Relaxed structures: InGa2Al2P5

The amount of Se in InGa2Al2P5 was varied, by putting it in place of one P atom (next to 2 Ga and 2 In) in cells of 20 and 10 atoms. In each cell the atoms and the lattice relaxed.

InGa2Al2P5 (I-4m2), relaxed in LDA (VASP):
{"group": "I-4m2", "cell": {"a": 3.887, "c": 27.569}, "sites": [["Al", "4e", 0, 0, 0.2988], ["Ga", "4e", 0, 0, 0.1042], ["In", "2b", 0, 0, 0.5], ["P", "2c", 0, 0.5, 0.25], ["P", "4f", 0, 0.5, 0.0566], ["P", "4f", 0, 0.5, 0.6526]]}

InGa2Al2P5 (I-4m2), relaxed in SCAN+rVV10 (VASP):
{"group": "I-4m2", "cell": {"a": 3.912, "c": 27.708}, "sites": [["Al", "4e", 0, 0, 0.2985], ["Ga", "4e", 0, 0, 0.1045], ["In", "2b", 0, 0, 0.5], ["P", "2c", 0, 0.5, 0.25], ["P", "4f", 0, 0.5, 0.0567], ["P", "4f", 0, 0.5, 0.6533]]}

InGa2Al2P5 (I-4m2), relaxed in r2SCAN+D3(BJ)-ATM (our DFT code):
{"group": "I-4m2", "cell": {"a": 3.908, "c": 27.749}, "sites": [["Al", "4e", 0, 0, 0.2985], ["Ga", "4e", 0, 0, 0.1046], ["In", "2b", 0, 0, 0.5], ["P", "2c", 0, 0.5, 0.25], ["P", "4f", 0, 0.5, 0.0568], ["P", "4f", 0, 0.5, 0.6531]]}

Se substituting for P (next to 2 Ga and 2 In) in InGa2Al2P5 (I-4m2), 10% Se, relaxed in r2SCAN (our DFT code):
20
Lattice="-3.9828 -3.9097 0 3.98 -3.9068 0 -1.9914 -1.9549 13.9775" pbc="T T T"
P -1.992 -3.909 1.597
Se 1.989 -3.908 1.607
Ga -3.85 -3.909 3.026
Ga -0.135 -3.909 3.026
P -0.002 -5.862 4.336
P -0.001 -1.954 4.337
Al -1.991 -5.87 5.656
Al 1.987 -5.855 5.656
P -1.994 -7.817 7.022
P -1.992 -3.909 7.002
Al -3.979 -3.913 8.334
Al -0.005 -3.905 8.334
P -3.983 -5.864 9.695
P -0.002 -5.862 9.679
Ga -1.985 -5.864 10.998
Ga 1.98 -5.861 10.998
P -1.994 -7.817 12.356
P -1.992 -3.909 12.355
In -3.984 -7.725 13.869
In -3.983 -4.003 13.869

Se substituting for P (next to 2 Ga and 2 In) in InGa2Al2P5 (I-4m2), 10% Se, relaxed in PBEsol (our DFT code):
20
Lattice="-3.9722 -3.9003 0 3.9688 -3.8968 0 -1.9861 -1.9502 13.9381" pbc="T T T"
P -1.987 -3.899 1.585
Se 1.984 -3.898 1.605
Ga -3.84 -3.9 3.013
Ga -0.134 -3.899 3.013
P -0.003 -5.848 4.319
P -0.001 -1.949 4.322
Al -1.986 -5.856 5.639
Al 1.981 -5.84 5.639
P -1.989 -7.798 7.004
P -1.987 -3.899 6.982
Al -3.967 -3.905 8.312
Al -0.006 -3.894 8.312
P -3.973 -5.85 9.673
P -0.003 -5.848 9.656
Ga -1.98 -5.85 10.971
Ga 1.975 -5.846 10.971
P -1.989 -7.798 12.323
P -1.987 -3.899 12.322
In -3.974 -7.709 13.83
In -3.972 -3.99 13.83

Se substituting for P (next to 2 Ga and 2 In) in InGa2Al2P5 (I-4m2), 10% Se, relaxed in LDA (VASP):
20
Lattice="-3.9442 -3.872 0 3.9414 -3.8691 0 -1.9721 -1.936 13.8446" pbc="T T T"
P -1.973 -3.871 1.572
Se 1.97 -3.87 1.593
Ga -3.815 -3.872 2.984
Ga -0.131 -3.871 2.984
P -0.002 -5.806 4.28
P -0.001 -1.935 4.282
Al -1.972 -5.814 5.596
Al 1.968 -5.797 5.596
P -1.973 -3.871 6.934
P -1.974 -7.742 6.957
Al -3.94 -3.876 8.259
Al -0.006 -3.867 8.259
P -3.945 -5.807 9.618
P -0.002 -5.806 9.602
Ga -1.966 -5.809 10.904
Ga 1.962 -5.803 10.904
P -1.974 -7.742 12.244
P -1.973 -3.871 12.242
In -3.945 -7.654 13.739
In -3.944 -3.961 13.739

Se substituting for P (next to 2 Ga and 2 In) in InGa2Al2P5 (I-4m2), 10% Se, relaxed in SCAN+rVV10 (VASP):
20
Lattice="-3.9763 -3.8987 0 3.9652 -3.8874 0 -1.9882 -1.9493 13.9138" pbc="T T T"
P -1.991 -3.896 1.585
Se 1.98 -3.89 1.605
Ga -3.843 -3.896 3.009
Ga -0.139 -3.896 3.009
P -0.008 -5.84 4.323
P -0.003 -1.947 4.321
Al -1.994 -5.849 5.632
Al 1.977 -5.83 5.632
P -1.997 -7.789 6.992
P -1.991 -3.896 6.973
Al -3.973 -3.901 8.295
Al -0.009 -3.891 8.295
P -3.979 -5.845 9.644
P -0.008 -5.84 9.633
Ga -1.989 -5.838 10.94
Ga -1.993 -1.954 10.94
P -1.997 -7.789 12.297
P -1.991 -3.896 12.31
In -3.974 -7.704 13.809
In -3.984 -3.986 13.809

Se substituting for P (next to 2 Ga and 2 In) in InGa2Al2P5 (I-4m2), 10% Se, relaxed in r2SCAN+D3(BJ)-ATM (our DFT code):
20
Lattice="-3.968 -3.8945 0 3.9655 -3.8919 0 -1.984 -1.9472 13.9272" pbc="T T T"
P -1.985 -3.894 1.591
Se 1.982 -3.893 1.604
Ga -3.835 -3.894 3.015
Ga -0.135 -3.893 3.015
P -0.002 -5.84 4.319
P -0.001 -1.947 4.321
Al -1.984 -5.847 5.635
Al 1.98 -5.832 5.635
P -1.986 -7.787 6.996
P -1.985 -3.894 6.977
Al -3.964 -3.898 8.303
Al -0.005 -3.89 8.303
P -0.002 -5.84 9.645
P -3.969 -5.841 9.66
Ga -1.977 -5.842 10.959
Ga 1.973 -5.838 10.959
P -1.986 -7.787 12.312
P -1.985 -3.894 12.31
In -3.969 -7.696 13.82
In -3.968 -3.986 13.82

Se substituting for P (next to 2 Ga and 2 In) in InGa2Al2P5 (I-4m2), 10% Se, relaxed in HSE06 (our DFT code):
20
Lattice="-3.9816 -3.9106 0 3.9802 -3.9092 0 -1.9908 -1.9553 13.996" pbc="T T T"
P -1.991 -3.91 1.585
Se 1.99 -3.91 1.608
Ga -3.843 -3.91 3.029
Ga -0.139 -3.91 3.029
P -0.001 -5.865 4.342
P 0 -1.955 4.345
Al -1.989 -5.871 5.664
Al 1.987 -5.859 5.664
P -1.992 -7.82 7.03
P -1.991 -3.91 7.011
Al -3.977 -3.913 8.344
Al -0.005 -3.907 8.344
P -3.982 -5.866 9.705
P -0.001 -5.865 9.689
Ga -1.982 -5.865 11.015
Ga 1.98 -5.864 11.015
P -1.992 -7.82 12.379
P -1.991 -3.91 12.379
In -3.982 -7.735 13.89
In -3.982 -3.996 13.89

Se substituting for P (next to 2 Ga and 2 In) in InGa2Al2P5 (I-4m2), 20% Se, relaxed in r2SCAN (our DFT code):
10
Lattice="0 -3.8874 0 -3.9793 0 0 -1.9896 1.9437 -14.4735" pbc="T T T"
Se -3.979 -1.944 -12.778
Ga -1.99 -1.944 -11.206
P -1.99 0 -9.877
Al -3.979 0 -8.544
P -3.979 -1.944 -7.183
Al -1.99 -1.944 -5.846
P -1.99 0 -4.49
Ga -3.979 0 -3.153
P -3.979 -1.944 -1.787
In -1.99 -1.944 -0.268

Se substituting for P (next to 2 Ga and 2 In) in InGa2Al2P5 (I-4m2), 20% Se, relaxed in PBEsol (our DFT code):
10
Lattice="0 -3.8805 0 -3.9791 0 0 -1.9895 1.9403 -14.361" pbc="T T T"
Se -3.979 -1.94 -12.692
Ga -1.99 -1.94 -11.13
P -1.99 0 -9.808
Al -3.979 0 -8.484
P -3.979 -1.94 -7.125
Al -1.99 -1.94 -5.801
P -1.99 0 -4.443
Ga -3.979 0 -3.123
P -3.979 -1.94 -1.761
In -1.99 -1.94 -0.258

Se substituting for P (next to 2 Ga and 2 In) in InGa2Al2P5 (I-4m2), 20% Se, relaxed in LDA (VASP):
10
Lattice="0 -3.8484 0 -3.9543 0 0 -1.9771 1.9242 -14.2481" pbc="T T T"
Se -3.954 -1.924 -12.591
Ga -1.977 -1.924 -11.053
P -1.977 0 -9.744
Al -3.954 0 -8.426
P -3.954 -1.924 -7.069
Al -1.977 -1.924 -5.752
P -1.977 0 -4.396
Ga -3.954 0 -3.091
P -3.954 -1.924 -1.741
In -1.977 -1.924 -0.254

Se substituting for P (next to 2 Ga and 2 In) in InGa2Al2P5 (I-4m2), 20% Se, relaxed in SCAN+rVV10 (VASP):
10
Lattice="0 -3.871 0 -3.9713 0 0 -1.9856 1.9355 -14.4073" pbc="T T T"
Se -3.971 -1.935 -12.728
Ga -1.986 -1.935 -11.154
P -1.986 0 -9.82
Al -3.971 0 -8.501
P -3.971 -1.935 -7.143
Al -1.986 -1.935 -5.823
P -1.986 0 -4.474
Ga -3.971 0 -3.143
P -3.971 -1.935 -1.776
In -1.986 -1.935 -0.272

Se substituting for P (next to 2 Ga and 2 In) in InGa2Al2P5 (I-4m2), 20% Se, relaxed in r2SCAN+D3(BJ)-ATM (our DFT code):
10
Lattice="0 -3.8709 0 -3.9656 0 0 -1.9828 1.9355 -14.4051" pbc="T T T"
Se -3.966 -1.935 -12.711
Ga -1.983 -1.935 -11.152
P -1.983 0 -9.833
Al -3.966 0 -8.507
P -3.966 -1.935 -7.149
Al -1.983 -1.935 -5.821
P -1.983 0 -4.467
Ga -3.966 0 -3.14
P -3.966 -1.935 -1.779
In -1.983 -1.935 -0.265

Se substituting for P (next to 2 Ga and 2 In) in InGa2Al2P5 (I-4m2), 20% Se, relaxed in HSE06 (our DFT code):
10
Lattice="0 -3.9032 0 -3.9715 0 0 -1.9858 1.9516 -14.5067" pbc="T T T"
Se -3.972 -1.952 -12.803
Ga -1.986 -1.952 -11.229
P -1.986 0 -9.898
Al -3.972 0 -8.559
P -3.972 -1.952 -7.202
Al -1.986 -1.952 -5.862
P -1.986 0 -4.508
Ga -3.972 0 -3.163
P -3.972 -1.952 -1.798
In -1.986 -1.952 -0.258
